Relaxed structures: MnSnSb2O8

In MnSnSb2O8, every Sn atom was replaced by Ge or Pb. Each began in the structure of MnSnSb2O8, and the atoms and the lattice relaxed within its symmetry.

MnSnSb2O8 (Cmmm), spin-polarized, not the ground state, relaxed in PBEsol:
{"group": "Cmmm", "cell": {"a": 6.595, "b": 6.823, "c": 6.355}, "sites": [["Mn", "2a", 0, 0, 0], ["O", "4i", 0, 0.309, 0], ["O", "4j", 0, 0.3107, 0.5], ["O", "8o", 0.1979, 0, 0.2502], ["Sb", "4l", 0, 0.5, 0.245], ["Sn", "2d", 0, 0, 0.5]]}

MnSnSb2O8 (Cmmm), spin-polarized, not the ground state, relaxed in r2SCAN+rVV10:
{"group": "Cmmm", "cell": {"a": 6.563, "b": 6.81, "c": 6.321}, "sites": [["Mn", "2a", 0, 0, 0], ["O", "4i", 0, 0.3129, 0], ["O", "4j", 0, 0.3104, 0.5], ["O", "8o", 0.2025, 0, 0.2566], ["Sb", "4l", 0, 0.5, 0.2463], ["Sn", "2d", 0, 0, 0.5]]}

MnSnSb2O8 (Cmmm), spin-polarized, not the ground state, relaxed in HSE06:
{"group": "Cmmm", "cell": {"a": 6.566, "b": 6.879, "c": 6.286}, "sites": [["Mn", "2a", 0, 0, 0], ["O", "4i", 0, 0.3172, 0], ["O", "4j", 0, 0.3115, 0.5], ["O", "8o", 0.2044, 0, 0.2599], ["Sb", "4l", 0, 0.5, 0.2471], ["Sn", "2d", 0, 0, 0.5]]}

MnGeSb2O8 (Cmmm), spin-polarized, not the ground state, relaxed in PBEsol:
{"group": "Cmmm", "cell": {"a": 6.441, "b": 6.608, "c": 6.276}, "sites": [["Ge", "2d", 0, 0, 0.5], ["Mn", "2a", 0, 0, 0], ["O", "4i", 0, 0.3066, 0], ["O", "4j", 0, 0.2978, 0.5], ["O", "8o", 0.1907, 0, 0.2681], ["Sb", "4l", 0, 0.5, 0.2516]]}

MnGeSb2O8 (Cmmm), spin-polarized, not the ground state, relaxed in r2SCAN+rVV10:
{"group": "Cmmm", "cell": {"a": 6.389, "b": 6.62, "c": 6.234}, "sites": [["Ge", "2d", 0, 0, 0.5], ["Mn", "2a", 0, 0, 0], ["O", "4i", 0, 0.3114, 0], ["O", "4j", 0, 0.2982, 0.5], ["O", "8o", 0.1934, 0, 0.2729], ["Sb", "4l", 0, 0.5, 0.2523]]}

MnGeSb2O8 (Cmmm), spin-polarized, not the ground state, relaxed in HSE06:
{"group": "Cmmm", "cell": {"a": 6.378, "b": 6.726, "c": 6.184}, "sites": [["Ge", "2d", 0, 0, 0.5], ["Mn", "2a", 0, 0, 0], ["O", "4i", 0, 0.3167, 0], ["O", "4j", 0, 0.301, 0.5], ["O", "8o", 0.1945, 0, 0.2757], ["Sb", "4l", 0, 0.5, 0.2528]]}

MnPbSb2O8 (Cmmm), spin-polarized, relaxed in PBEsol:
{"group": "Cmmm", "cell": {"a": 6.611, "b": 7.187, "c": 6.345}, "sites": [["Mn", "2a", 0, 0, 0], ["O", "4i", 0, 0.3135, 0], ["O", "4j", 0, 0.3273, 0.5], ["O", "8o", 0.1973, 0, 0.2176], ["Pb", "2d", 0, 0, 0.5], ["Sb", "4l", 0, 0.5, 0.239]]}

MnPbSb2O8 (Cmmm), spin-polarized, relaxed in r2SCAN+rVV10:
{"group": "Cmmm", "cell": {"a": 6.606, "b": 7.149, "c": 6.321}, "sites": [["Mn", "2a", 0, 0, 0], ["O", "4i", 0, 0.3148, 0], ["O", "4j", 0, 0.3275, 0.5], ["O", "8o", 0.2009, 0, 0.2205], ["Pb", "2d", 0, 0, 0.5], ["Sb", "4l", 0, 0.5, 0.2395]]}

MnPbSb2O8 (Cmmm), spin-polarized, relaxed in HSE06:
{"group": "Cmmm", "cell": {"a": 6.607, "b": 7.277, "c": 6.28}, "sites": [["Mn", "2a", 0, 0, 0], ["O", "4i", 0, 0.3194, 0], ["O", "4j", 0, 0.3309, 0.5], ["O", "8o", 0.2013, 0, 0.2194], ["Pb", "2d", 0, 0, 0.5], ["Sb", "4l", 0, 0.5, 0.2401]]}

MnPbSb2O8 (Cmmm), held on the lattice of MnSnSb2O8, spin-polarized, relaxed in r2SCAN:
{"group": "Cmmm", "cell": {"a": 6.58, "b": 6.855, "c": 6.319}, "sites": [["Mn", "2a", 0, 0, 0], ["O", "4i", 0, 0.3116, 0], ["O", "4j", 0, 0.3193, 0.5], ["O", "8o", 0.2049, 0, 0.2406], ["Pb", "2d", 0, 0, 0.5], ["Sb", "4l", 0, 0.5, 0.2423]]}

MnPbSb2O8 (Cmmm), held on the lattice of MnSnSb2O8, spin-polarized, relaxed in PBEsol (doubtful):
{"group": "Cmmm", "cell": {"a": 6.595, "b": 6.823, "c": 6.355}, "sites": [["Mn", "2a", 0, 0, 0], ["O", "4i", 0, 0.3016, 0], ["O", "4j", 0, 0.3243, 0.5], ["O", "8o", 0.1969, 0, 0.2177], ["Pb", "2d", 0, 0, 0.5], ["Sb", "4l", 0, 0.5, 0.2383]]}

MnPbSb2O8 (Cmmm), held on the lattice of MnSnSb2O8, spin-polarized, relaxed in r2SCAN+rVV10:
{"group": "Cmmm", "cell": {"a": 6.562, "b": 6.811, "c": 6.32}, "sites": [["Mn", "2a", 0, 0, 0], ["O", "4i", 0, 0.3107, 0], ["O", "4j", 0, 0.319, 0.5], ["O", "8o", 0.2048, 0, 0.2406], ["Pb", "2d", 0, 0, 0.5], ["Sb", "4l", 0, 0.5, 0.2421]]}

MnPbSb2O8 (Cmmm), held on the lattice of MnSnSb2O8, spin-polarized, relaxed in HSE06:
{"group": "Cmmm", "cell": {"a": 6.567, "b": 6.879, "c": 6.287}, "sites": [["Mn", "2a", 0, 0, 0], ["O", "4i", 0, 0.3156, 0], ["O", "4j", 0, 0.3183, 0.5], ["O", "8o", 0.2073, 0, 0.249], ["Pb", "2d", 0, 0, 0.5], ["Sb", "4l", 0, 0.5, 0.2442]]}
